Relaxed structures: Fe3Sn

A uniaxial stress strained Fe3Sn along [1-100]. Positive strain is tensile. The atoms and the rest of the lattice relaxed, so that the only stress is the imposed one.

Fe3Sn (P63/mmc), -0.5% uniaxial strain along [1-100], spin-polarized, relaxed in PBEsol:
{"group": "Cmcm", "cell": {"a": 5.361, "b": 9.222, "c": 4.258}, "sites": [["Fe", "4c", 0, 0.1523, 0.25], ["Fe", "8g", 0.2278, 0.0764, 0.75], ["Sn", "4c", 0, 0.334, 0.75]]}

Fe3Sn (P63/mmc), +0.5% uniaxial strain along [1-100], spin-polarized, relaxed in PBEsol:
{"group": "Cmcm", "cell": {"a": 5.342, "b": 9.315, "c": 4.249}, "sites": [["Fe", "4c", 0, 0.1516, 0.75], ["Fe", "8g", 0.2281, 0.0756, 0.25], ["Sn", "4c", 0, 0.3327, 0.25]]}

Fe3Sn (P63/mmc), +1% uniaxial strain along [1-100], spin-polarized, relaxed in PBEsol:
{"group": "Cmcm", "cell": {"a": 5.333, "b": 9.361, "c": 4.243}, "sites": [["Fe", "4c", 0, 0.1512, 0.75], ["Fe", "8g", 0.2283, 0.0752, 0.25], ["Sn", "4c", 0, 0.3321, 0.25]]}

Fe3Sn (P63/mmc), +1% uniaxial strain along [1-100], other dimensions held, spin-polarized, relaxed in PBEsol:
{"group": "Cmcm", "cell": {"a": 5.351, "b": 9.361, "c": 4.254}, "sites": [["Fe", "4c", 0, 0.1511, 0.75], ["Fe", "8g", 0.2278, 0.0752, 0.25], ["Sn", "4c", 0, 0.3324, 0.25]]}
